Computed properties of Co3IrNi4 (P4/mmm)

This crystal was modelled from Co3CuAl4 (P4/mmm) by replacing Al by Ni, then replacing Cu by Ir.

VASP relaxed the cell in r2SCAN, with PBE PAW potentials (Co, Ni, Ir), a 500 eV cutoff, Gaussian smearing of 0.1 eV. A copy was also relaxed with PBEsol (VASP) and the machine-learned potential MACE-MPA-0.

Computing times, on virtual CPUs of a shared AMD EPYC server
Method | k-points | One run
r2SCAN (VASP) | 15×15×3 | not given
r2SCAN (GPAW) | 15×15×3 | 15 min on 8 CPUs
PBEsol (VASP) | 15×15×3 | not given
MACE-MPA-0 | n/a | under 1 s on 1 CPU
PBEsol+DMFT (w2dynamics) | 16×16×4 | not given
One run is the wall time to compute the 8-atom cell from scratch, at fixed geometry with those k-points, plus any analysis of its bands, orbitals and charges, which differs between methods. DMFT's k-points and times are for primitive cells, which can have fewer atoms, and one run covers its bands and all the iterations of its loop.

r2SCAN tends to overstate a metal's moments. Bulk Co3IrNi4 was computed with parallel spins. At its relaxed geometry under PBEsol, one antiparallel start ends about 110 meV per magnetic atom higher, and no other order was tried. That test may not hold for r2SCAN, which finds much larger moments.

data_Co3IrNi4
_symmetry_space_group_name_H-M 'P4/mmm'
_symmetry_Int_Tables_number 123
_cell_length_a 2.508
_cell_length_b 2.508
_cell_length_c 14.355
_cell_angle_alpha 90
_cell_angle_beta 90
_cell_angle_gamma 90
loop_
_atom_site_label
_atom_site_fract_x
_atom_site_fract_y
_atom_site_fract_z
Ni1 0.5 0.5 0.1216
Ni2 0.5 0.5 0.366
Co1 0 0 0
Co2 0 0 0.2431
Ir1 0 0 0.5

Property | Method and value
Formation energy (eV/atom) | r2SCAN gives 0.043, PBEsol gives 0.062, MACE-MPA-0 gives 0.063
Spin moment per atom (μB) | r2SCAN gives 1.14, PBEsol gives 0.92
Volume per atom (Å³) | r2SCAN gives 11.29, PBEsol gives 10.99, MACE-MPA-0 gives 11.57
Bulk modulus (GPa) | MACE-MPA-0 gives 237

It has no band gap in r2SCAN, and the states at the Fermi level are mainly Co d and Ni d. Dynamical mean-field theory (PBEsol+DMFT in w2dynamics; U = 7.3 eV and J = 0.88 eV on Co d; U = 8.5 eV and J = 0.93 eV on Ni d) describes the paramagnet at 600 K. Such results depend on U and J. The paramagnet is a metal whose quasiparticles are damped, so its mass enhancement is rough. It has a mass enhancement of 2.8 and unscreened d moments of up to 1.3 μB.

At 0 K, MACE-MPA-0 finds no imaginary vibration at the zone centre. In r2SCAN it is unstable against its elements.